Orthorhombic Y4Ga3Sn from first principles

Y4Ga3Sn was derived from La4Ga3Sn (Pmm2) by replacing La by Y.

How was it computed?
VASP relaxed the cell in r2SCAN, with PBE PAW potentials (Ga_d, Y_sv, Sn_d), a 450 eV cutoff, Gaussian smearing of 0.1 eV. A copy was also relaxed with PBEsol (VASP) and the machine-learned potential PET-OMat-S.

Computing times, on virtual CPUs of a shared Intel Xeon server
Method | k-points | One run
r2SCAN (VASP) | 8×8×3 | not given
r2SCAN (GPAW) | 8×8×3 | 5.7 min on 8 CPUs
PBEsol (VASP) | 8×8×3 | not given
PET-OMat-S | n/a | under 1 s on 1 CPU
One run is the wall time to compute the 8-atom cell from scratch, at fixed geometry with those k-points, plus any analysis of its bands, orbitals and charges, which differs between methods.

The density of states is a broadened average over interpolated bands, and can be 20% or more from the value at the Fermi level itself.

Where are the atoms?
{"space_group": "Pmm2 (No. 25)", "abc_angstrom": [4.113, 4.404, 10.961], "angles": [90, 90, 90], "sites": [["Ga", "1a", 0, 0, 0.2803], ["Ga", "1b", 0, 0.5, 0.7659], ["Ga", "1c", 0.5, 0, 0.4288], ["Sn", "1d", 0.5, 0.5, 0.9326], ["Y", "1a", 0, 0, 0.9986], ["Y", "1b", 0, 0.5, 0.4905], ["Y", "1c", 0.5, 0, 0.71], ["Y", "1d", 0.5, 0.5, 0.2231]]}

What is known of its stability?
At 0 K, PET-OMat-S finds no imaginary vibration in a supercell of 32 atoms.

What does the calculation predict?
Formation energy (eV/atom): r2SCAN gives −0.809, PBEsol gives −0.740, PET-OMat-S gives −0.702
Volume per atom (Å³): r2SCAN gives 24.81, PBEsol gives 24.04, PET-OMat-S gives 25.06
Bulk modulus (GPa): PET-OMat-S gives 65
Density of states at E_F (states/eV per atom): r2SCAN gives 0.68, PBEsol gives 0.77

It has no band gap in r2SCAN, and the states at the Fermi level are mainly Y d.